Relaxed structures: Eu2O2Se

A uniaxial stress strained Eu2O2Se along [11-20]. Positive strain is tensile. The atoms and the rest of the lattice relaxed, so that the only stress is the imposed one.

Eu2O2Se (P-3m1), spin-polarized, relaxed in r2SCAN:
{"group": "P-3m1", "cell": {"a": 3.913, "c": 7.03}, "sites": [["Eu", "2d", "1/3", "2/3", 0.2931], ["O", "2d", "1/3", "2/3", 0.6253], ["Se", "1a", 0, 0, 0]]}

Eu2O2Se (P-3m1), -1% uniaxial strain along [11-20], spin-polarized, relaxed in PBEsol:
{"group": "C2/m", "cell": {"a": 6.727, "b": 3.828, "c": 6.951, "beta": 90.11}, "sites": [["Eu", "4i", 0.1668, 0.5, 0.7078], ["O", "4i", 0.1653, 0.5, 0.3729], ["Se", "2a", 0, 0, 0]]}

Eu2O2Se (P-3m1), -1% uniaxial strain along [11-20], spin-polarized, relaxed in r2SCAN:
{"group": "C2/m", "cell": {"a": 6.806, "b": 3.874, "c": 7.048, "beta": 90.1}, "sites": [["Eu", "4i", 0.1669, 0.5, 0.7069], ["O", "4i", 0.1654, 0.5, 0.3748], ["Se", "2a", 0, 0, 0]]}

Eu2O2Se (P-3m1), -1% uniaxial strain along [11-20], spin-polarized, relaxed in HSE06:
{"group": "C2/m", "cell": {"a": 6.794, "b": 3.87, "c": 6.908, "beta": 90.02}, "sites": [["Eu", "4i", 0.1668, 0.5, 0.7102], ["O", "4i", 0.1656, 0.5, 0.3755], ["Se", "2a", 0, 0, 0]]}

Eu2O2Se (P-3m1), -2% uniaxial strain along [11-20], spin-polarized, relaxed in PBEsol:
{"group": "C2/m", "cell": {"a": 6.757, "b": 3.79, "c": 6.97, "beta": 90.22}, "sites": [["Eu", "4i", 0.1669, 0.5, 0.7078], ["O", "4i", 0.164, 0.5, 0.3731], ["Se", "2a", 0, 0, 0]]}

Eu2O2Se (P-3m1), -2% uniaxial strain along [11-20], spin-polarized, relaxed in r2SCAN:
{"group": "C2/m", "cell": {"a": 6.833, "b": 3.835, "c": 7.068, "beta": 90.2}, "sites": [["Eu", "4i", 0.1671, 0.5, 0.7068], ["O", "4i", 0.1641, 0.5, 0.375], ["Se", "2a", 0, 0, 0]]}

Eu2O2Se (P-3m1), -2% uniaxial strain along [11-20], spin-polarized, relaxed in HSE06:
{"group": "C2/m", "cell": {"a": 6.815, "b": 3.831, "c": 6.926, "beta": 90.05}, "sites": [["Eu", "4i", 0.167, 0.5, 0.7103], ["O", "4i", 0.1645, 0.5, 0.3756], ["Se", "2a", 0, 0, 0]]}

Eu2O2Se (P-3m1), -3% uniaxial strain along [11-20], spin-polarized, relaxed in PBEsol:
{"group": "C2/m", "cell": {"a": 6.787, "b": 3.751, "c": 6.99, "beta": 90.33}, "sites": [["Eu", "4i", 0.167, 0.5, 0.7077], ["O", "4i", 0.1626, 0.5, 0.3734], ["Se", "2a", 0, 0, 0]]}

Eu2O2Se (P-3m1), -3% uniaxial strain along [11-20], spin-polarized, relaxed in r2SCAN:
{"group": "C2/m", "cell": {"a": 6.862, "b": 3.796, "c": 7.089, "beta": 90.29}, "sites": [["Eu", "4i", 0.1673, 0.5, 0.7067], ["O", "4i", 0.1629, 0.5, 0.3752], ["Se", "2a", 0, 0, 0]]}

Eu2O2Se (P-3m1), -3% uniaxial strain along [11-20], spin-polarized, relaxed in HSE06:
{"group": "C2/m", "cell": {"a": 6.839, "b": 3.792, "c": 6.943, "beta": 90.04}, "sites": [["Eu", "4i", 0.1669, 0.5, 0.7104], ["O", "4i", 0.1635, 0.5, 0.3756], ["Se", "2a", 0, 0, 0]]}

Eu2O2Se (P-3m1), -3% uniaxial strain along [11-20], other dimensions held, spin-polarized, relaxed in PBEsol:
{"group": "C2/m", "cell": {"a": 6.698, "b": 3.751, "c": 6.935, "beta": 90.0}, "sites": [["Eu", "4i", 0.1667, 0.5, 0.2907], ["O", "4i", 0.1637, 0.5, 0.6269], ["Se", "2a", 0, 0, 0]]}

Eu2O2Se (P-3m1), -3% uniaxial strain along [11-20], other dimensions held, spin-polarized, relaxed in r2SCAN:
{"group": "C2/m", "cell": {"a": 6.778, "b": 3.796, "c": 7.031, "beta": 90.0}, "sites": [["Eu", "4i", 0.1669, 0.5, 0.7082], ["O", "4i", 0.1638, 0.5, 0.3747], ["Se", "2a", 0, 0, 0]]}

Eu2O2Se (P-3m1), -3% uniaxial strain along [11-20], other dimensions held, spin-polarized, relaxed in HSE06:
{"group": "C2/m", "cell": {"a": 6.771, "b": 3.792, "c": 6.894, "beta": 90.0}, "sites": [["Eu", "4i", 0.1669, 0.5, 0.7112], ["O", "4i", 0.164, 0.5, 0.3752], ["Se", "2a", 0, 0, 0]]}
